Trigonal Y4AuCu2Zn from first principles

The starting structure is a calculated one from the Alexandria database (agm004792286).

How was it computed?
Structure relaxed by r2SCAN in our DFT code. Also run on that structure: LDA (Quantum ESPRESSO). Relaxed separately: PBEsol (our DFT code) and the machine-learned potential PET-OMAD-S.

Computing times, on virtual CPUs of a shared AMD EPYC server
Method | k-points | One run
r2SCAN (our DFT code) | 9×9×9 | 1.8 min on 1 CPU
r2SCAN (GPAW) | 9×9×9 | not given
PBEsol (our DFT code) | 9×9×9 | 69 s on 1 CPU
LDA (Quantum ESPRESSO) | 9×9×9 | not given
MS-PBEl (VASP) | 9×9×9 | not given
r2SCAN+SOC (our DFT code) | 9×9×9 | 3.2 min on 2 CPUs
HSE06 (our DFT code) | 9×9×9 | 46 s on 16 CPUs
PET-OMAD-S | n/a | under 1 s on 1 CPU
One run is the wall time to compute the 8-atom cell from scratch, at fixed geometry with those k-points, plus any analysis of its bands, orbitals and charges, which differs between methods.

The density of states is a broadened average over interpolated bands, and can be 20% or more from the value at the Fermi level itself.

What does the calculation predict?
Property | r2SCAN | PBEsol | PET-OMAD-S | LDA
Formation energy (eV/atom) | −0.457 | −0.419 | −0.421 | n/a
Volume per atom (Å³) | 21.87 | 21.16 | 21.16 | n/a
Bulk modulus (GPa) | n/a | 79 | 75 | n/a
Density of states at E_F (states/eV per atom) | 0.60 | 0.67 | n/a | 0.69
Shear modulus (GPa) | n/a | 36 | 32 | n/a
Debye temperature from elasticity (K) | n/a | 266 | 253 | n/a
Highest phonon at Γ (cm⁻¹) | n/a | 164 | 164 | n/a

It has no band gap in r2SCAN. It has none in HSE06 either.

What is known of its stability?
At 0 K, PBEsol finds no imaginary vibration at the zone centre.

Where are the atoms?
The crystal is trigonal (R-3m). Its primitive cell in extended XYZ format, in Å:
8
Lattice="-4.9722 0 0 2.4861 -4.3061 0 2.4861 1.4354 8.1711" pbc="T T T"
Cu 0 0 6.004
Cu 0 -2.871 2.167
Zn 2.486 -1.435 4.086
Y 0 0 3.057
Y 0 -2.871 5.114
Y -2.486 -1.435 1.025
Y 2.486 -1.435 7.146
Au 0 0 0